Trigonal Zn2BVO6 from first principles

Zn2BVO6 was built from Mg2BVO6 (R3; itself made from ZnGeO3 by substitution) by replacing Mg by Zn.

Method
Structure relaxed by PBEsol in the program Quantum ESPRESSO. Also run on that structure: the hybrid HSE03 (VASP). Relaxed separately: the machine-learned potential PET-OMat-S.

Computing times, on virtual CPUs of a shared server
Method | k-points | One run
PBEsol (Quantum ESPRESSO) | 6×6×6 | 2.6 min on 4 CPUs
HSE03 (VASP) | 3×3×3 | not given
PET-OMat-S | n/a | under 1 s on 1 CPU
One run is the wall time to compute the 10-atom cell from scratch, at fixed geometry with those k-points, plus any analysis of its bands, orbitals and charges, which differs between methods.

The HSE03 k-mesh misses a band edge, which was reached by a step of 0.10 eV along the PBEsol bands.

Structure
The crystal is trigonal (R3). Its primitive cell in JSON:
{"lattice_angstrom": [[0.0, 2.7736, 4.77], [-2.402, -1.3868, 4.77], [2.402, -1.3868, 4.77]], "species": ["B", "O", "O", "O", "O", "O", "O", "Zn", "Zn", "V"], "fractional": [[0.0918, 0.0918, 0.0918], [0.9387, 0.2242, 0.5977], [0.2242, 0.5977, 0.9387], [0.5977, 0.9387, 0.2242], [0.0555, 0.8168, 0.3974], [0.3974, 0.0555, 0.8168], [0.8168, 0.3974, 0.0555], [0.654, 0.654, 0.654], [0.3586, 0.3586, 0.3586], [0.8652, 0.8652, 0.8652]]}

Properties
Property | Method and value
Band gap (eV) | PBEsol gives 2.31, HSE03 gives 3.58
Formation energy (eV/atom) | PBEsol gives −1.978
Volume per atom (Å³) | PBEsol gives 9.53, PET-OMat-S gives 10.04
Bulk modulus (GPa) | PET-OMat-S gives 128

In PBEsol the gap is indirect; the valence edge is mainly O p; the conduction edge is mainly V d.

Stability
At 0 K, PET-OMat-S finds no imaginary vibration in a supercell of 80 atoms.